Y3LuSc4In2N10 (C2)

Y3LuSc4In2N10 was modelled from Y2Sc2InN5 (Imm2; itself made from ScN by substitution) by rearranging the Y and In atoms into a pattern of space group C2, then replacing 25% of the Y by Lu in an ordered pattern.

How was it computed?
The geometry is from HSE06 (VASP, 520 eV cutoff) under symmetry constraints. Values from r2SCAN (VASP) follow a separate relaxation.

Computing times, on virtual CPUs of a shared Intel Xeon server
Method | k-points | One run
HSE06 (VASP) | 2×2×2 | 15 min on 16 CPUs
r2SCAN (VASP) | 4×4×4 | 2.2 min on 16 CPUs
One run is the wall time to compute the 20-atom cell from scratch, at fixed geometry with those k-points, plus any analysis of its bands, orbitals and charges, which differs between methods. Semilocal runs correct the energies, forces and stresses of HSE06 (VASP) for a coarse k-mesh, and a single run's time leaves them out.

The HSE06 k-mesh is coarse, which can put its gap about 0.1 eV off.

Where are the atoms?
The crystal is monoclinic (C2). Its primitive cell in POSCAR format:
Y3LuSc4In2N10
1.0
3.2847 4.6586 0
3.3101 -4.6765 0
-1.6423 -2.3293 -8.2986
N Sc Lu In Y
10 4 1 2 3
Direct
0.2575 0.7501 0.0158
0.7583 0.2499 0.0158
0.846 0.751 0.1906
0.3447 0.249 0.1906
0.448 0.7474 0.3943
0.9463 0.2526 0.3943
0.0529 0.7492 0.6019
0.549 0.2508 0.6019
0.6543 0.7474 0.8134
0.1591 0.2526 0.8134
0.0037 0 0.0074
0.5053 0.5 0.0106
0.0993 0.5 0.1987
0.6008 0 0.2017
0.3003 0.5 0.6005
0.8021 0 0.6042
0.6979 0.5 0.3959
0.4045 0 0.8089
0.9031 0.5 0.8062
0.1985 0 0.397

What does the calculation predict?
Method | Band gap (eV) | Formation energy (eV/atom) | Volume per atom (Å³)
HSE06 | 1.88 | −1.524 | 12.77
r2SCAN | 1.24 | −1.649 | 12.89

In HSE06 the gap is indirect; the valence edge is mainly N p; the conduction edge is mainly Sc d and Y d. PBEsol in the program VASP disagrees on the band gap, giving 0.76 eV.

What is known of its stability?
At 0 K, the machine-learned potential MACE-MPA-0 finds no imaginary vibration at the zone centre. Its HSE06 energy of mixing from Y2Sc2InN5 and Lu2Sc2InN5 in the C2 structure is +4 meV/atom.